Relaxed structures: HfSi4CGe4

Hydrostatic pressure was applied to HfSi4CGe4. The atoms and the lattice relaxed at each pressure.

HfSi4CGe4 (R3m), unstable to distortion according to a learned potential, relaxed in AM05 (SIESTA):
{"group": "R3m", "cell": {"a": 3.53, "c": 52.966}, "sites": [["C", "3a", 0, 0, 0.6427], ["Ge", "3a", 0, 0, 0.032], ["Ge", "3a", 0, 0, 0.253], ["Ge", "3a", 0, 0, 0.4533], ["Ge", "3a", 0, 0, 0.8547], ["Hf", "3a", 0, 0, 0.4026], ["Si", "3a", 0, 0, 0.2085], ["Si", "3a", 0, 0, 0.6067], ["Si", "3a", 0, 0, 0.8098], ["Si", "3a", 0, 0, 0.9868]]}

HfSi4CGe4 (R3m), at 2.5 GPa, relaxed in r2SCAN (VASP):
{"group": "R3m", "cell": {"a": 3.528, "c": 52.036}, "sites": [["C", "3a", 0, 0, 0.3578], ["Ge", "3a", 0, 0, 0.145], ["Ge", "3a", 0, 0, 0.5454], ["Ge", "3a", 0, 0, 0.7471], ["Ge", "3a", 0, 0, 0.9681], ["Hf", "3a", 0, 0, 0.5972], ["Si", "3a", 0, 0, 0.0134], ["Si", "3a", 0, 0, 0.19], ["Si", "3a", 0, 0, 0.394], ["Si", "3a", 0, 0, 0.7919]]}

HfSi4CGe4 (R3m), at 2.5 GPa, relaxed in PBEsol (Quantum ESPRESSO):
{"group": "R3m", "cell": {"a": 3.424, "c": 53.219}, "sites": [["C", "3a", 0, 0, 0.643], ["Ge", "3a", 0, 0, 0.0315], ["Ge", "3a", 0, 0, 0.2528], ["Ge", "3a", 0, 0, 0.4522], ["Ge", "3a", 0, 0, 0.8541], ["Hf", "3a", 0, 0, 0.4023], ["Si", "3a", 0, 0, 0.2093], ["Si", "3a", 0, 0, 0.6077], ["Si", "3a", 0, 0, 0.8099], ["Si", "3a", 0, 0, 0.9872]]}

HfSi4CGe4 (R3m), at 2.5 GPa, relaxed in AM05 (SIESTA):
{"group": "R3m", "cell": {"a": 3.453, "c": 53.236}, "sites": [["C", "3a", 0, 0, 0.643], ["Ge", "3a", 0, 0, 0.0317], ["Ge", "3a", 0, 0, 0.2529], ["Ge", "3a", 0, 0, 0.4523], ["Ge", "3a", 0, 0, 0.8542], ["Hf", "3a", 0, 0, 0.4024], ["Si", "3a", 0, 0, 0.2091], ["Si", "3a", 0, 0, 0.6075], ["Si", "3a", 0, 0, 0.8098], ["Si", "3a", 0, 0, 0.9871]]}

HfSi4CGe4 (R3m), at 5 GPa, relaxed in r2SCAN (VASP):
{"group": "R3m", "cell": {"a": 3.488, "c": 51.891}, "sites": [["C", "3a", 0, 0, 0.6423], ["Ge", "3a", 0, 0, 0.0318], ["Ge", "3a", 0, 0, 0.2528], ["Ge", "3a", 0, 0, 0.4543], ["Ge", "3a", 0, 0, 0.8549], ["Hf", "3a", 0, 0, 0.4028], ["Si", "3a", 0, 0, 0.2082], ["Si", "3a", 0, 0, 0.6062], ["Si", "3a", 0, 0, 0.81], ["Si", "3a", 0, 0, 0.9867]]}

HfSi4CGe4 (R3m), at 5 GPa, relaxed in PBEsol (Quantum ESPRESSO):
{"group": "R3m", "cell": {"a": 3.38, "c": 53.129}, "sites": [["C", "3a", 0, 0, 0.6432], ["Ge", "3a", 0, 0, 0.0314], ["Ge", "3a", 0, 0, 0.2527], ["Ge", "3a", 0, 0, 0.4519], ["Ge", "3a", 0, 0, 0.8538], ["Hf", "3a", 0, 0, 0.4024], ["Si", "3a", 0, 0, 0.2095], ["Si", "3a", 0, 0, 0.6079], ["Si", "3a", 0, 0, 0.8099], ["Si", "3a", 0, 0, 0.9873]]}

HfSi4CGe4 (R3m), at 5 GPa, relaxed in AM05 (SIESTA):
{"group": "R3m", "cell": {"a": 3.393, "c": 53.354}, "sites": [["C", "3a", 0, 0, 0.6433], ["Ge", "3a", 0, 0, 0.0315], ["Ge", "3a", 0, 0, 0.2528], ["Ge", "3a", 0, 0, 0.4516], ["Ge", "3a", 0, 0, 0.8538], ["Hf", "3a", 0, 0, 0.4024], ["Si", "3a", 0, 0, 0.2095], ["Si", "3a", 0, 0, 0.608], ["Si", "3a", 0, 0, 0.8098], ["Si", "3a", 0, 0, 0.9873]]}

HfSi4CGe4 (R3m), at 7.5 GPa, relaxed in r2SCAN (VASP):
{"group": "R3m", "cell": {"a": 3.448, "c": 51.803}, "sites": [["C", "3a", 0, 0, 0.6425], ["Ge", "3a", 0, 0, 0.0317], ["Ge", "3a", 0, 0, 0.2527], ["Ge", "3a", 0, 0, 0.4539], ["Ge", "3a", 0, 0, 0.8547], ["Hf", "3a", 0, 0, 0.4028], ["Si", "3a", 0, 0, 0.2084], ["Si", "3a", 0, 0, 0.6065], ["Si", "3a", 0, 0, 0.81], ["Si", "3a", 0, 0, 0.9868]]}

HfSi4CGe4 (R3m), at 7.5 GPa, relaxed in PBEsol (Quantum ESPRESSO):
{"group": "R3m", "cell": {"a": 3.343, "c": 53.019}, "sites": [["C", "3a", 0, 0, 0.3567], ["Ge", "3a", 0, 0, 0.1464], ["Ge", "3a", 0, 0, 0.5484], ["Ge", "3a", 0, 0, 0.7474], ["Ge", "3a", 0, 0, 0.9687], ["Hf", "3a", 0, 0, 0.5976], ["Si", "3a", 0, 0, 0.0127], ["Si", "3a", 0, 0, 0.19], ["Si", "3a", 0, 0, 0.3919], ["Si", "3a", 0, 0, 0.7904]]}

HfSi4CGe4 (R3m), at 7.5 GPa, relaxed in AM05 (SIESTA):
{"group": "R3m", "cell": {"a": 3.346, "c": 53.367}, "sites": [["C", "3a", 0, 0, 0.3565], ["Ge", "3a", 0, 0, 0.1465], ["Ge", "3a", 0, 0, 0.5488], ["Ge", "3a", 0, 0, 0.7473], ["Ge", "3a", 0, 0, 0.9686], ["Hf", "3a", 0, 0, 0.5977], ["Si", "3a", 0, 0, 0.0126], ["Si", "3a", 0, 0, 0.1901], ["Si", "3a", 0, 0, 0.3916], ["Si", "3a", 0, 0, 0.7903]]}
